Relaxed structures: NbWReS6

Biaxial strain was applied to a sheet of NbWReS6 in its plane. Positive strain is tensile. Only the atoms relaxed in the strained cells.

A sheet of NbWReS6, relaxed in r2SCAN (VASP):
9
Lattice="3.203 0 0 -1.6015 8.3207 0 0 0 16.1402" pbc="T T F"
S 0 1.805 6.532
S 1.601 4.667 6.477
S 0 7.408 6.519
Re 1.601 0.892 8.07
Nb 0 3.708 8.07
W 1.601 6.489 8.07
S 0 1.805 9.608
S 0 7.408 9.621
S 1.601 4.667 9.663

A sheet of NbWReS6, +1.2% biaxial strain in its plane, relaxed in r2SCAN (VASP):
9
Lattice="3.2415 0 0 -1.6207 8.4206 0 0 0 16.1402" pbc="T T F"
S 0 1.824 6.545
S 1.621 4.725 6.49
S 0 7.497 6.531
Re 1.621 0.901 8.07
Nb 0 3.753 8.07
W 1.621 6.568 8.07
S 0 1.824 9.595
S 0 7.497 9.609
S 1.621 4.725 9.65

A sheet of NbWReS6, +1.2% biaxial strain in its plane, relaxed in PBE (VASP):
9
Lattice="3.2447 0 0 -1.6223 8.424 0 0 0 16.1402" pbc="T T F"
S 0 1.826 6.536
S 1.622 4.727 6.479
S 0 7.5 6.519
Re 1.622 0.9 8.07
Nb 0 3.758 8.07
W 1.622 6.57 8.07
S 0 1.826 9.604
S 0 7.5 9.621
S 1.622 4.727 9.661

A sheet of NbWReS6, +2.4% biaxial strain in its plane, relaxed in r2SCAN (VASP):
9
Lattice="3.2799 0 0 -1.64 8.5204 0 0 0 16.1402" pbc="T T F"
S 1.64 4.784 6.503
S 0 7.586 6.543
S 0 1.843 6.558
Re 1.64 0.91 8.07
Nb 0 3.798 8.07
W 1.64 6.648 8.07
S 0 1.843 9.582
S 1.64 4.784 9.637
S 0 7.586 9.597

A sheet of NbWReS6, +2.4% biaxial strain in its plane, relaxed in PBE (VASP):
9
Lattice="3.2831 0 0 -1.6416 8.5238 0 0 0 16.1402" pbc="T T F"
S 0 1.845 6.55
S 1.642 4.786 6.492
S 0 7.588 6.531
Re 1.642 0.909 8.07
Nb 0 3.803 8.07
W 1.642 6.649 8.07
S 0 1.845 9.59
S 1.642 4.786 9.648
S 0 7.588 9.609

A sheet of NbWReS6, +3.6% biaxial strain in its plane, relaxed in r2SCAN (VASP):
9
Lattice="3.3184 0 0 -1.6592 8.6203 0 0 0 16.1402" pbc="T T F"
S 1.659 4.843 6.515
S 0 1.862 6.57
S 0 7.674 6.554
Re 1.659 0.918 8.07
Nb 0 3.843 8.07
W 1.659 6.728 8.07
S 0 1.862 9.57
S 1.659 4.843 9.625
S 0 7.674 9.586

A sheet of NbWReS6, +3.6% biaxial strain in its plane, relaxed in PBE (VASP):
9
Lattice="3.3216 0 0 -1.6608 8.6237 0 0 0 16.1402" pbc="T T F"
S 1.661 4.845 6.505
S 0 7.676 6.543
S 0 1.863 6.563
Re 1.661 0.917 8.07
Nb 0 3.848 8.07
W 1.661 6.729 8.07
S 0 1.863 9.577
S 1.661 4.845 9.635
S 0 7.676 9.597
